Relaxed structures: Mn2BiS

In Mn2BiS, a fraction x of the S atoms was replaced by Se. Every composition used one cell of 12 atoms with 3 of these sites, and the atoms and the lattice relaxed.

Mn2BiS (C2/m), spin-polarized, relaxed in r2SCAN:
{"group": "C2/m", "cell": {"a": 6.536, "b": 3.775, "c": 7.07, "beta": 107.92}, "sites": [["Bi", "2a", 0, 0, 0], ["Mn", "4i", 0.2375, 0, 0.7122], ["S", "2d", 0, 0.5, 0.5]]}

Mn2BiS (C2/m), spin-polarized, relaxed in PBEsol:
{"group": "C2/m", "cell": {"a": 6.233, "b": 3.604, "c": 6.519, "beta": 108.65}, "sites": [["Bi", "2a", 0, 0, 0], ["Mn", "4i", 0.2253, 0, 0.676], ["S", "2d", 0, 0.5, 0.5]]}

Mn2BiS (C2/m), spin-polarized, relaxed in HSE06:
{"group": "C2/m", "cell": {"a": 6.55, "b": 3.782, "c": 7.29, "beta": 107.38}, "sites": [["Bi", "2a", 0, 0, 0], ["Mn", "4i", 0.237, 0, 0.7111], ["S", "2d", 0, 0.5, 0.5]]}

Mn2BiS (C2/m), spin-polarized, relaxed in HSEsol:
{"group": "C2/m", "cell": {"a": 6.472, "b": 3.737, "c": 7.197, "beta": 107.4}, "sites": [["Bi", "2a", 0, 0, 0], ["Mn", "4i", 0.2369, 0, 0.7109], ["S", "2d", 0, 0.5, 0.5]]}

Mn6Bi3SeS2 (C2/m), spin-polarized, relaxed in PBEsol:
{"group": "C2/m", "cell": {"a": 6.322, "b": 10.944, "c": 6.571, "beta": 108.83}, "sites": [["Bi", "2b", 0, 0.5, 0], ["Bi", "4g", 0, 0.1592, 0], ["Mn", "4i", 0.2017, 0.5, 0.6828], ["Mn", "8j", 0.2422, 0.1793, 0.6858], ["S", "4h", 0, 0.333, 0.5], ["Se", "2c", 0, 0, 0.5]]}

Mn6Bi3SeS2 (C2/m), spin-polarized, relaxed in HSE06:
{"group": "C2/m", "cell": {"a": 6.612, "b": 11.458, "c": 7.316, "beta": 107.48}, "sites": [["Bi", "2b", 0, 0.5, 0], ["Bi", "4g", 0, 0.1647, 0], ["Mn", "4i", 0.2274, 0.5, 0.7133], ["Mn", "8j", 0.2431, 0.1717, 0.7154], ["S", "4h", 0, 0.3333, 0.5], ["Se", "2c", 0, 0, 0.5]]}

Mn6Bi3SeS2 (C2/m), spin-polarized, relaxed in HSEsol:
{"group": "C2/m", "cell": {"a": 6.538, "b": 11.325, "c": 7.222, "beta": 107.53}, "sites": [["Bi", "2b", 0, 0.5, 0], ["Bi", "4g", 0, 0.1645, 0], ["Mn", "4i", 0.2276, 0.5, 0.7137], ["Mn", "8j", 0.2433, 0.1717, 0.7155], ["S", "4h", 0, 0.3333, 0.5], ["Se", "2c", 0, 0, 0.5]]}

Mn6Bi3Se2S (C2/m), spin-polarized, not the ground state, relaxed in PBEsol:
{"group": "C2/m", "cell": {"a": 6.396, "b": 11.131, "c": 6.636, "beta": 108.91}, "sites": [["Bi", "2b", 0, 0.5, 0], ["Bi", "4g", 0, 0.178, 0], ["Mn", "4i", 0.2326, 0, 0.2976], ["Mn", "8j", 0.2138, 0.1515, 0.6936], ["S", "2c", 0, 0, 0.5], ["Se", "4h", 0, 0.3352, 0.5]]}

Mn6Bi3Se2S (C2/m), spin-polarized, not the ground state, relaxed in HSE06:
{"group": "C2/m", "cell": {"a": 6.678, "b": 11.57, "c": 7.337, "beta": 107.62}, "sites": [["Bi", "2b", 0, 0.5, 0], ["Bi", "4g", 0, 0.1688, 0], ["Mn", "4i", 0.25, 0.5, 0.7199], ["Mn", "8j", 0.2341, 0.1615, 0.718], ["S", "2c", 0, 0, 0.5], ["Se", "4h", 0, 0.3334, 0.5]]}

Mn6Bi3Se2S (C2/m), spin-polarized, not the ground state, relaxed in HSEsol:
{"group": "C2/m", "cell": {"a": 6.608, "b": 11.447, "c": 7.229, "beta": 107.74}, "sites": [["Bi", "2b", 0, 0.5, 0], ["Bi", "4g", 0, 0.1689, 0], ["Mn", "4i", 0.2497, 0, 0.2794], ["Mn", "8j", 0.2344, 0.1615, 0.7187], ["S", "2c", 0, 0, 0.5], ["Se", "4h", 0, 0.3335, 0.5]]}

Mn2BiSe (C2/m), spin-polarized, relaxed in r2SCAN:
{"group": "C2/m", "cell": {"a": 6.755, "b": 3.902, "c": 7.152, "beta": 108.34}, "sites": [["Bi", "2a", 0, 0, 0], ["Mn", "4i", 0.2421, 0, 0.7264], ["Se", "2d", 0, 0.5, 0.5]]}

Mn2BiSe (C2/m), spin-polarized, relaxed in PBEsol:
{"group": "C2/m", "cell": {"a": 6.55, "b": 3.777, "c": 6.797, "beta": 108.67}, "sites": [["Bi", "2a", 0, 0, 0], ["Mn", "4i", 0.238, 0, 0.7136], ["Se", "2d", 0, 0.5, 0.5]]}

Mn2BiSe (C2/m), spin-polarized, relaxed in HSE06:
{"group": "C2/m", "cell": {"a": 6.745, "b": 3.897, "c": 7.343, "beta": 107.85}, "sites": [["Bi", "2a", 0, 0, 0], ["Mn", "4i", 0.241, 0, 0.7234], ["Se", "2d", 0, 0.5, 0.5]]}

Mn2BiSe (C2/m), spin-polarized, relaxed in HSEsol:
{"group": "C2/m", "cell": {"a": 6.681, "b": 3.856, "c": 7.223, "beta": 107.99}, "sites": [["Bi", "2a", 0, 0, 0], ["Mn", "4i", 0.2413, 0, 0.7243], ["Se", "2d", 0, 0.5, 0.5]]}
